Relaxed structures: SnGeO3

In SnGeO3, a fraction x of the Ge atoms was replaced by Si. Every composition used one cell of 10 atoms with 2 of these sites, and the atoms and the lattice relaxed.

SnGeO3 (Cmcm), relaxed in rev-vdW-DF2 (VASP):
{"group": "Cmcm", "cell": {"a": 2.94, "b": 11.325, "c": 7.57}, "sites": [["Ge", "4a", 0, 0, 0], ["O", "4c", 0, 0.0486, 0.25], ["O", "8f", 0, 0.3899, 0.027], ["Sn", "4c", 0, 0.2965, 0.75]]}

SnGeO3 (Cmcm), relaxed in r2SCAN+D3(BJ) (GPAW):
{"group": "Cmcm", "cell": {"a": 2.886, "b": 11.653, "c": 7.508}, "sites": [["Ge", "4a", 0, 0, 0], ["O", "4c", 0, 0.0429, 0.25], ["O", "8f", 0, 0.3936, 0.0216], ["Sn", "4c", 0, 0.3082, 0.75]]}

Sn2SiGeO6 (C2/m), unstable to distortion according to a learned potential, relaxed in r2SCAN+D3(BJ) (GPAW):
{"group": "C2/m", "cell": {"a": 11.849, "b": 2.808, "c": 7.27, "beta": 90.72}, "sites": [["Ge", "2c", 0, 0, 0.5], ["O", "4i", 0.0371, 0, 0.2411], ["O", "4i", 0.0985, 0.5, 0.9759], ["O", "4i", 0.1062, 0.5, 0.5206], ["Si", "2a", 0, 0, 0], ["Sn", "4i", 0.1882, 0.5, 0.2436]]}

SnSiO3 (Cmcm), unstable to distortion according to a learned potential, relaxed in rev-vdW-DF2 (VASP):
{"group": "Cmcm", "cell": {"a": 2.777, "b": 11.613, "c": 7.106}, "sites": [["O", "4c", 0, 0.0368, 0.25], ["O", "8f", 0, 0.3988, 0.0274], ["Si", "4a", 0, 0, 0], ["Sn", "4c", 0, 0.3038, 0.75]]}

SnSiO3 (Cmcm), unstable to distortion according to a learned potential, relaxed in r2SCAN+D3(BJ) (GPAW):
{"group": "Cmcm", "cell": {"a": 2.74, "b": 11.947, "c": 7.033}, "sites": [["O", "4c", 0, 0.0312, 0.25], ["O", "8f", 0, 0.4011, 0.0222], ["Si", "4a", 0, 0, 0], ["Sn", "4c", 0, 0.3138, 0.75]]}
